Relaxed structures: HfVS4

In HfVS4, every Hf atom was replaced by Ti, Zr, Mo or Sn. Each began in the structure of HfVS4, and the atoms and the lattice relaxed within its symmetry.

HfVS4 (P2/m), spin-polarized, relaxed in rVV10 (our DFT code):
{"group": "P2/m", "cell": {"a": 5.739, "b": 3.49, "c": 6.067, "beta": 90.07}, "sites": [["Hf", "1a", 0, 0, 0], ["S", "2m", 0.2463, 0, 0.3496], ["S", "2n", 0.2578, 0.5, 0.82], ["V", "1f", 0, 0.5, 0.5]]}

HfVS4 (P2/m), spin-polarized, relaxed in BEEF-vdW (VASP) (doubtful: it relaxed to a cell whose proportions differ from the given one's by over 8%):
{"group": "P2/m", "cell": {"a": 6.037, "b": 3.475, "c": 6.214, "beta": 90.01}, "sites": [["Hf", "1a", 0, 0, 0], ["S", "2m", 0.349, 0, 0.7738], ["S", "2n", 0.1794, 0.5, 0.2369], ["V", "1e", 0.5, 0.5, 0]]}

HfVS4 (P2/m), spin-polarized, relaxed in r2SCAN+D3(BJ) (our DFT code):
{"group": "P2/m", "cell": {"a": 5.739, "b": 3.459, "c": 5.998, "beta": 90.1}, "sites": [["Hf", "1a", 0, 0, 0], ["S", "2m", 0.2426, 0, 0.6507], ["S", "2n", 0.2547, 0.5, 0.1791], ["V", "1f", 0, 0.5, 0.5]]}

HfVS4 (P2/m), spin-polarized, relaxed in HSE06+D3(BJ) (our DFT code):
{"group": "P2/m", "cell": {"a": 5.524, "b": 3.505, "c": 5.902, "beta": 90.64}, "sites": [["Hf", "1a", 0, 0, 0], ["S", "2m", 0.2481, 0, 0.3523], ["S", "2n", 0.2603, 0.5, 0.8184], ["V", "1f", 0, 0.5, 0.5]]}

HfVS4 (P2/m), spin-polarized, relaxed in vdW-DF-C09 (SIESTA):
{"group": "P2/m", "cell": {"a": 5.599, "b": 3.408, "c": 5.915, "beta": 90.11}, "sites": [["Hf", "1a", 0, 0, 0], ["S", "2m", 0.2553, 0, 0.3494], ["S", "2n", 0.2664, 0.5, 0.8194], ["V", "1f", 0, 0.5, 0.5]]}

TiVS4 (P2/m), spin-polarized, relaxed in rVV10 (our DFT code):
{"group": "P2/m", "cell": {"a": 5.744, "b": 3.349, "c": 5.814, "beta": 90.09}, "sites": [["S", "2m", 0.2493, 0, 0.6613], ["S", "2n", 0.2525, 0.5, 0.1709], ["Ti", "1a", 0, 0, 0], ["V", "1f", 0, 0.5, 0.5]]}

TiVS4 (P2/m), spin-polarized, relaxed in BEEF-vdW (VASP) (doubtful: it relaxed to a cell whose proportions differ from the given one's by over 8%):
{"group": "P2/m", "cell": {"a": 5.787, "b": 3.336, "c": 6.22, "beta": 90.07}, "sites": [["S", "2m", 0.3395, 0, 0.2292], ["S", "2n", 0.1699, 0.5, 0.7678], ["Ti", "1a", 0, 0, 0], ["V", "1e", 0.5, 0.5, 0]]}

TiVS4 (P2/m), spin-polarized, relaxed in HSE06+D3(BJ) (our DFT code):
{"group": "P2/m", "cell": {"a": 5.442, "b": 3.377, "c": 5.637, "beta": 90.52}, "sites": [["S", "2m", 0.2543, 0, 0.3398], ["S", "2n", 0.258, 0.5, 0.8302], ["Ti", "1a", 0, 0, 0], ["V", "1f", 0, 0.5, 0.5]]}

TiVS4 (P2/m), spin-polarized, relaxed in vdW-DF-C09 (SIESTA) (doubtful):
{"group": "P2/m", "cell": {"a": 5.608, "b": 3.254, "c": 5.645, "beta": 90.05}, "sites": [["S", "2m", 0.2593, 0, 0.3393], ["S", "2n", 0.2623, 0.5, 0.8278], ["Ti", "1a", 0, 0, 0], ["V", "1f", 0, 0.5, 0.5]]}

ZrVS4 (P2/m), spin-polarized, relaxed in rVV10 (our DFT code):
{"group": "P2/m", "cell": {"a": 5.728, "b": 3.506, "c": 6.089, "beta": 90.22}, "sites": [["S", "2m", 0.2472, 0, 0.3525], ["S", "2n", 0.2597, 0.5, 0.8177], ["V", "1f", 0, 0.5, 0.5], ["Zr", "1a", 0, 0, 0]]}

ZrVS4 (P2/m), spin-polarized, relaxed in BEEF-vdW (VASP) (doubtful: it relaxed to a cell whose proportions differ from the given one's by over 8%):
{"group": "P2/m", "cell": {"a": 6.063, "b": 3.495, "c": 6.201, "beta": 90.04}, "sites": [["S", "2m", 0.3518, 0, 0.227], ["S", "2n", 0.1825, 0.5, 0.7613], ["V", "1e", 0.5, 0.5, 0], ["Zr", "1a", 0, 0, 0]]}

ZrVS4 (P2/m), spin-polarized, relaxed in HSE06+D3(BJ) (our DFT code):
{"group": "P2/m", "cell": {"a": 5.498, "b": 3.516, "c": 5.925, "beta": 90.68}, "sites": [["S", "2m", 0.249, 0, 0.3539], ["S", "2n", 0.2619, 0.5, 0.8161], ["V", "1f", 0, 0.5, 0.5], ["Zr", "1a", 0, 0, 0]]}

ZrVS4 (P2/m), spin-polarized, relaxed in vdW-DF-C09 (SIESTA):
{"group": "P2/m", "cell": {"a": 5.587, "b": 3.421, "c": 5.936, "beta": 90.25}, "sites": [["S", "2m", 0.2563, 0, 0.3525], ["S", "2n", 0.269, 0.5, 0.8168], ["V", "1f", 0, 0.5, 0.5], ["Zr", "1a", 0, 0, 0]]}

MoVS4 (P2/m), relaxed in rVV10 (our DFT code):
{"group": "P2/m", "cell": {"a": 5.622, "b": 3.244, "c": 5.916, "beta": 90.03}, "sites": [["Mo", "1a", 0, 0, 0], ["S", "2m", 0.3404, 0, 0.7473], ["S", "2n", 0.1745, 0.5, 0.2601], ["V", "1e", 0.5, 0.5, 0]]}

MoVS4 (P2/m), relaxed in BEEF-vdW (VASP) (doubtful: it relaxed to a cell whose proportions differ from the given one's by over 8%):
{"group": "P2/m", "cell": {"a": 5.554, "b": 3.205, "c": 6.429, "beta": 90.19}, "sites": [["Mo", "1a", 0, 0, 0], ["S", "2m", 0.3399, 0, 0.7666], ["S", "2n", 0.1755, 0.5, 0.2394], ["V", "1e", 0.5, 0.5, 0]]}

MoVS4 (P2/m), relaxed in r2SCAN+D3(BJ) (our DFT code):
{"group": "P2/m", "cell": {"a": 5.536, "b": 3.196, "c": 5.874, "beta": 90.07}, "sites": [["Mo", "1a", 0, 0, 0], ["S", "2m", 0.3404, 0, 0.749], ["S", "2n", 0.1748, 0.5, 0.2581], ["V", "1e", 0.5, 0.5, 0]]}

MoVS4 (P2/m), relaxed in HSE06+D3(BJ) (our DFT code):
{"group": "P2/m", "cell": {"a": 5.395, "b": 3.116, "c": 5.706, "beta": 90.06}, "sites": [["Mo", "1a", 0, 0, 0], ["S", "2m", 0.3423, 0, 0.2599], ["S", "2n", 0.1749, 0.5, 0.7326], ["V", "1e", 0.5, 0.5, 0]]}

MoVS4 (P2/m), relaxed in vdW-DF-C09 (SIESTA):
{"group": "P2/m", "cell": {"a": 5.491, "b": 3.17, "c": 5.773, "beta": 90.01}, "sites": [["Mo", "1a", 0, 0, 0], ["S", "2m", 0.3407, 0, 0.2609], ["S", "2n", 0.1742, 0.5, 0.732], ["V", "1e", 0.5, 0.5, 0]]}

SnVS4 (P2/m), spin-polarized, relaxed in rVV10 (our DFT code):
{"group": "P2/m", "cell": {"a": 5.562, "b": 3.525, "c": 6.392, "beta": 90.79}, "sites": [["S", "2m", 0.2475, 0, 0.3541], ["S", "2n", 0.258, 0.5, 0.8036], ["Sn", "1a", 0, 0, 0], ["V", "1f", 0, 0.5, 0.5]]}

SnVS4 (P2/m), spin-polarized, relaxed in BEEF-vdW (VASP) (doubtful: it relaxed to a cell whose proportions differ from the given one's by over 8%):
{"group": "P2/m", "cell": {"a": 6.161, "b": 3.504, "c": 6.306, "beta": 90.26}, "sites": [["S", "2m", 0.2243, 0, 0.3518], ["S", "2n", 0.233, 0.5, 0.8075], ["Sn", "1a", 0, 0, 0], ["V", "1f", 0, 0.5, 0.5]]}

SnVS4 (P2/m), spin-polarized, relaxed in r2SCAN+D3(BJ) (our DFT code):
{"group": "P2/m", "cell": {"a": 5.665, "b": 3.474, "c": 6.233, "beta": 90.45}, "sites": [["S", "2m", 0.2432, 0, 0.6526], ["S", "2n", 0.2498, 0.5, 0.1872], ["Sn", "1a", 0, 0, 0], ["V", "1f", 0, 0.5, 0.5]]}

SnVS4 (P2/m), spin-polarized, relaxed in vdW-DF-C09 (SIESTA):
{"group": "P2/m", "cell": {"a": 5.41, "b": 3.453, "c": 6.315, "beta": 91.18}, "sites": [["S", "2m", 0.2556, 0, 0.3559], ["S", "2n", 0.2677, 0.5, 0.8009], ["Sn", "1a", 0, 0, 0], ["V", "1f", 0, 0.5, 0.5]]}

TiVS4 (P2/m), held on the lattice of HfVS4, spin-polarized, relaxed in rVV10 (our DFT code):
{"group": "P2/m", "cell": {"a": 5.74, "b": 3.49, "c": 6.067, "beta": 90.06}, "sites": [["S", "2m", 0.2403, 0, 0.3396], ["S", "2n", 0.2432, 0.5, 0.8307], ["Ti", "1a", 0, 0, 0], ["V", "1f", 0, 0.5, 0.5]]}

TiVS4 (P2/m), held on the lattice of HfVS4, spin-polarized, relaxed in BEEF-vdW (VASP) (doubtful: it relaxed to a cell whose proportions differ from the given one's by over 8%):
{"group": "P2/m", "cell": {"a": 6.036, "b": 3.475, "c": 6.216, "beta": 90.18}, "sites": [["S", "2m", 0.3388, 0, 0.7795], ["S", "2n", 0.1701, 0.5, 0.2235], ["Ti", "1a", 0, 0, 0], ["V", "1e", 0.5, 0.5, 0]]}

TiVS4 (P2/m), held on the lattice of HfVS4, spin-polarized, relaxed in r2SCAN+D3(BJ) (our DFT code):
{"group": "P2/m", "cell": {"a": 5.739, "b": 3.458, "c": 5.997, "beta": 90.11}, "sites": [["S", "2m", 0.2365, 0, 0.6609], ["S", "2n", 0.2404, 0.5, 0.1683], ["Ti", "1a", 0, 0, 0], ["V", "1f", 0, 0.5, 0.5]]}

TiVS4 (P2/m), held on the lattice of HfVS4, spin-polarized, relaxed in HSE06+D3(BJ) (our DFT code):
{"group": "P2/m", "cell": {"a": 5.529, "b": 3.505, "c": 5.902, "beta": 90.58}, "sites": [["S", "2m", 0.241, 0, 0.339], ["S", "2n", 0.2446, 0.5, 0.8294], ["Ti", "1a", 0, 0, 0], ["V", "1f", 0, 0.5, 0.5]]}

TiVS4 (P2/m), held on the lattice of HfVS4, spin-polarized, relaxed in vdW-DF-C09 (SIESTA):
{"group": "P2/m", "cell": {"a": 5.599, "b": 3.408, "c": 5.915, "beta": 90.09}, "sites": [["S", "2m", 0.2497, 0, 0.3397], ["S", "2n", 0.2524, 0.5, 0.8296], ["Ti", "1a", 0, 0, 0], ["V", "1f", 0, 0.5, 0.5]]}
